Computed properties of MnPtAgGe (F-43m)

This crystal was derived from MnCoAgGe (F-43m; itself made from MnPd2Ge by substitution) by replacing Co by Pt.

Method
We optimised the atoms and lattice with plane-wave PBEsol in Quantum ESPRESSO, keeping the symmetry. We then ran SCAN (VASP) and all-electron LDA (FLEUR) on the result. For comparison we relaxed it with the machine-learned potential PET-OMat-S.

Computing times, on virtual CPUs of a shared server
Method | k-points | One run
PBEsol (Quantum ESPRESSO) | 11×11×11 | 2 min on 4 CPUs
LDA (FLEUR) | 11×11×11 | not given
SCAN (VASP) | 11×11×11 | not given
PET-OMat-S | n/a | under 1 s on 1 CPU
One run is the wall time to compute the 4-atom cell from scratch, at fixed geometry with those k-points, plus any analysis of its bands, orbitals and charges, which differs between methods.

A machine-learned potential finds that this structure, once disturbed, distorts and gains at least 21 meV per atom. The density of states is a broadened average over interpolated bands, and can be 20% or more from the value at the Fermi level itself. The formation energy's elemental references include antiferromagnetic fcc Mn. The Fermi velocity is from interpolated bands, which at times puts it 10 to 20% too low. The spins were started parallel, and another order may lie lower.

Structure
The crystal is cubic, F-43m (No. 216), with a = 6.253 Å. Its sites are Mn 4b (0, 0, 1/2); Pt 4d (1/4, 1/4, 3/4); Ge 4a (0, 0, 0); Ag 4c (1/4, 1/4, 1/4).

Stability
At 0 K, PET-OMat-S finds almost no stiffness against one strain.

Properties
Property | Method and value
Formation energy (eV/atom) | PBEsol gives −0.053, PET-OMat-S gives −0.080
Spin moment per atom (μB) | PBEsol gives 1.03, SCAN gives 1.09, LDA gives 0.99
Volume per atom (Å³) | PBEsol gives 15.28, PET-OMat-S gives 16.05
Density of states at E_F (states/eV per atom) | PBEsol gives 0.36, SCAN gives 0.32, LDA gives 0.39
Mean Fermi velocity (10⁵ m/s) | PBEsol gives 5.8, SCAN gives 7.1, LDA gives 5.2

It has no band gap in PBEsol.